Relaxed structures: SrCeO3

In SrCeO3, one Sr atom in 6 was replaced by K, Sc or Ba. All runs used one cell of 30 atoms, in which the atoms and the lattice relaxed.

K substituting for Sr in SrCeO3 (P3m1), 1 in 6, spin-polarized, relaxed in PBE:
{"group": "P31m", "cell": {"a": 6.736, "c": 12.314}, "sites": [["Ce", "3c", 0, 0.6563, 0.3708], ["Ce", "3c", 0, 0.6565, 0.8671], ["K", "1a", 0, 0, 0.1017], ["O", "1a", 0, 0, 0.3802], ["O", "1a", 0, 0, 0.8671], ["O", "2b", "1/3", "2/3", 0.3301], ["O", "2b", "1/3", "2/3", 0.8208], ["O", "3c", 0, 0.376, 0.4801], ["O", "3c", 0, 0.3923, 0.9738], ["O", "3c", 0, 0.6688, 0.2024], ["O", "3c", 0, 0.6833, 0.6931], ["Sr", "1a", 0, 0, 0.6057], ["Sr", "2b", "1/3", "2/3", 0.122], ["Sr", "2b", "1/3", "2/3", 0.6189]]}

Sc substituting for Sr in SrCeO3 (P3m1), 1 in 6, spin-polarized, relaxed in PBE:
{"group": "P31m", "cell": {"a": 6.659, "c": 11.975}, "sites": [["Ce", "3c", 0, 0.6702, 0.3673], ["Ce", "3c", 0, 0.6829, 0.8807], ["O", "1a", 0, 0, 0.3195], ["O", "1a", 0, 0, 0.8223], ["O", "2b", "1/3", "2/3", 0.3222], ["O", "2b", "1/3", "2/3", 0.8601], ["O", "3c", 0, 0.2803, 0.9902], ["O", "3c", 0, 0.3251, 0.4718], ["O", "3c", 0, 0.6603, 0.6991], ["O", "3c", 0, 0.6983, 0.1788], ["Sc", "1a", 0, 0, 0.1325], ["Sr", "1a", 0, 0, 0.6199], ["Sr", "2b", "1/3", "2/3", 0.1145], ["Sr", "2b", "1/3", "2/3", 0.6241]]}

Ba substituting for Sr in SrCeO3 (P3m1), 1 in 6, relaxed in PBE:
{"group": "P31m", "cell": {"a": 6.716, "c": 12.269}, "sites": [["Ba", "1a", 0, 0, 0.8869], ["Ce", "3c", 0, 0.333, 0.6258], ["Ce", "3c", 0, 0.3438, 0.1317], ["O", "1a", 0, 0, 0.1475], ["O", "1a", 0, 0, 0.6651], ["O", "2b", "1/3", "2/3", 0.1751], ["O", "2b", "1/3", "2/3", 0.6604], ["O", "3c", 0, 0.3293, 0.3062], ["O", "3c", 0, 0.3403, 0.8], ["O", "3c", 0, 0.6284, 0.0247], ["O", "3c", 0, 0.6701, 0.5219], ["Sr", "1a", 0, 0, 0.3814], ["Sr", "2b", "1/3", "2/3", 0.3813], ["Sr", "2b", "1/3", "2/3", 0.8774]]}
